Relaxed structures: YSc3Sb4

In YSc3Sb4, one Sc atom in 12 (site 1 of 2) was replaced by Ca or Zr. All runs used one cell of 32 atoms, in which the atoms and the lattice relaxed.

YSc3Sb4 (Cmmm), relaxed in HSE06:
{"group": "Cmmm", "cell": {"a": 8.409, "b": 11.906, "c": 4.214}, "sites": [["Sb", "4h", 0.2397, 0.5, 0.5], ["Sb", "4i", 0, 0.2552, 0], ["Sc", "2b", 0, 0.5, 0], ["Sc", "4f", 0.25, 0.25, 0.5], ["Y", "2a", 0, 0, 0]]}

Ca substituting for Sc (site 1 of 2) in YSc3Sb4 (Cmmm), 1 in 12, relaxed in r2SCAN:
{"group": "Fmmm", "cell": {"a": 8.486, "b": 16.964, "c": 23.983}, "sites": [["Ca", "4a", 0, 0, 0], ["Sb", "8i", 0, 0, 0.1268], ["Sb", "8i", 0, 0, 0.3783], ["Sb", "16k", 0.25, 0.1304, 0.25], ["Sb", "16m", 0, 0.2498, 0.1278], ["Sb", "16o", 0.2397, 0.1231, 0.5], ["Sc", "4b", 0, 0, 0.5], ["Sc", "8c", 0, 0.25, 0.25], ["Sc", "32p", 0.2491, 0.1248, 0.1247], ["Y", "8h", 0, 0.2455, 0], ["Y", "8i", 0, 0, 0.252]]}

Ca substituting for Sc (site 1 of 2) in YSc3Sb4 (Cmmm), 1 in 12, relaxed in PBEsol:
{"group": "Fmmm", "cell": {"a": 8.369, "b": 16.729, "c": 23.647}, "sites": [["Ca", "4a", 0, 0, 0], ["Sb", "8i", 0, 0, 0.1266], ["Sb", "8i", 0, 0, 0.3785], ["Sb", "16k", 0.25, 0.1305, 0.25], ["Sb", "16m", 0, 0.25, 0.1278], ["Sb", "16o", 0.2397, 0.1229, 0.5], ["Sc", "4b", 0, 0, 0.5], ["Sc", "8c", 0, 0.25, 0.25], ["Sc", "32p", 0.2492, 0.1249, 0.1248], ["Y", "8h", 0, 0.2452, 0], ["Y", "8i", 0, 0, 0.2521]]}

Ca substituting for Sc (site 1 of 2) in YSc3Sb4 (Cmmm), 1 in 12, relaxed in HSE06:
{"group": "Fmmm", "cell": {"a": 8.461, "b": 16.918, "c": 23.918}, "sites": [["Ca", "4a", 0, 0, 0], ["Sb", "8i", 0, 0, 0.1269], ["Sb", "8i", 0, 0, 0.3784], ["Sb", "16k", 0.25, 0.1304, 0.25], ["Sb", "16m", 0, 0.2499, 0.1279], ["Sb", "16o", 0.2392, 0.1232, 0.5], ["Sc", "4b", 0, 0, 0.5], ["Sc", "8c", 0, 0.25, 0.25], ["Sc", "32p", 0.249, 0.1248, 0.1246], ["Y", "8h", 0, 0.2451, 0], ["Y", "8i", 0, 0, 0.2522]]}

Zr substituting for Sc (site 1 of 2) in YSc3Sb4 (Cmmm), 1 in 12, relaxed in r2SCAN:
{"group": "Fmmm", "cell": {"a": 8.428, "b": 16.878, "c": 23.869}, "sites": [["Sb", "8i", 0, 0, 0.1225], ["Sb", "8i", 0, 0, 0.3777], ["Sb", "16k", 0.25, 0.1301, 0.25], ["Sb", "16m", 0, 0.2499, 0.1275], ["Sb", "16o", 0.25, 0.12, 0.5], ["Sc", "4b", 0, 0, 0.5], ["Sc", "8c", 0, 0.25, 0.25], ["Sc", "32p", 0.2495, 0.1252, 0.3745], ["Y", "8h", 0, 0.25, 0.5], ["Y", "8i", 0, 0, 0.2502], ["Zr", "4a", 0, 0, 0]]}

Zr substituting for Sc (site 1 of 2) in YSc3Sb4 (Cmmm), 1 in 12, relaxed in PBEsol:
{"group": "Fmmm", "cell": {"a": 8.311, "b": 16.654, "c": 23.539}, "sites": [["Sb", "8i", 0, 0, 0.1227], ["Sb", "8i", 0, 0, 0.3778], ["Sb", "16k", 0.25, 0.1302, 0.25], ["Sb", "16m", 0, 0.2499, 0.1275], ["Sb", "16o", 0.2493, 0.12, 0.5], ["Sc", "4b", 0, 0, 0.5], ["Sc", "8c", 0, 0.25, 0.25], ["Sc", "32p", 0.2497, 0.1252, 0.3747], ["Y", "8h", 0, 0.2497, 0], ["Y", "8i", 0, 0, 0.2503], ["Zr", "4a", 0, 0, 0]]}

Zr substituting for Sc (site 1 of 2) in YSc3Sb4 (Cmmm), 1 in 12, relaxed in HSE06:
{"group": "Fmmm", "cell": {"a": 8.4, "b": 16.822, "c": 23.792}, "sites": [["Sb", "8i", 0, 0, 0.1222], ["Sb", "8i", 0, 0, 0.3776], ["Sb", "16k", 0.25, 0.1301, 0.25], ["Sb", "16m", 0, 0.2499, 0.3725], ["Sb", "16o", 0.2499, 0.1199, 0.5], ["Sc", "4a", 0, 0, 0], ["Sc", "8c", 0, 0.25, 0.25], ["Sc", "32p", 0.2495, 0.1252, 0.1254], ["Y", "8h", 0, 0.25, 0], ["Y", "8i", 0, 0, 0.2498], ["Zr", "4b", 0, 0, 0.5]]}
